Rh5Ni3 (Cmmm)

This crystal was modelled from Co5Ni3 (Cmmm) by replacing Co by Cu, then replacing Cu by Rh.

Structure relaxed by r2SCAN in the program VASP. Relaxed separately: PBEsol (VASP) and the machine-learned potential MACE-MPA-0.

Computing times, on virtual CPUs of a shared Intel Xeon server
Method | k-points | One run
r2SCAN (VASP) | 7×7×10 | not given
PBEsol (VASP) | 7×7×10 | not given
MACE-MPA-0 | n/a | under 1 s on 1 CPU
PBEsol+DMFT (w2dynamics) | 10×6×6 | 16 min on 16 CPUs
One run is the wall time to compute the 8-atom cell from scratch, at fixed geometry with those k-points, plus any analysis of its bands, orbitals and charges, which differs between methods. DMFT's k-points and times are for primitive cells, which can have fewer atoms, and one run covers its bands and all the iterations of its loop.

r2SCAN tends to overstate a metal's moments. The density of states is a broadened average over interpolated bands, and can be 20% or more from the value at the Fermi level itself. Bulk Rh5Ni3 was computed with parallel spins. At its relaxed geometry under PBEsol, one antiparallel start ends about 20 meV per magnetic atom higher, and no other order was tried. That test may not hold for r2SCAN, which finds much larger moments.

The crystal is orthorhombic (Cmmm). Its primitive cell in extended XYZ format, in Å:
8
Lattice="3.7427 0 3.6949 3.7427 0 -3.6949 0 3.7108 0" pbc="T T T"
Rh 0 0 0
Rh 1.871 0 -1.847
Rh 1.871 0 1.847
Rh 3.743 1.855 1.801
Rh 3.743 1.855 -1.801
Ni 3.743 0 0
Ni 1.882 1.855 0
Ni 5.604 1.855 0

Formation energy (eV/atom): r2SCAN gives 0.035, PBEsol gives 0.062, MACE-MPA-0 gives 0.049
Spin moment per atom (μB): r2SCAN gives 0.74, PBEsol gives 0.33
Volume per atom (Å³): r2SCAN gives 12.83, PBEsol gives 12.48, MACE-MPA-0 gives 13.19
Bulk modulus (GPa): MACE-MPA-0 gives 232
Density of states at E_F (states/eV per atom): r2SCAN gives 1.11, PBEsol gives 1.70

It has no band gap in r2SCAN, and the states at the Fermi level are mainly Rh d and Ni d. Dynamical mean-field theory (PBEsol+DMFT in w2dynamics; U = 8.5 eV and J = 0.93 eV on Ni d; U = 4.5 eV and J = 0.67 eV on Rh d) describes the paramagnet at 600 K. Such results depend on U and J. The paramagnet is a Fermi liquid. It has a mass enhancement of 1.5 and no large unscreened d moment.

At 0 K, MACE-MPA-0 finds no imaginary vibration in a supercell of 64 atoms. In r2SCAN it is unstable against its elements.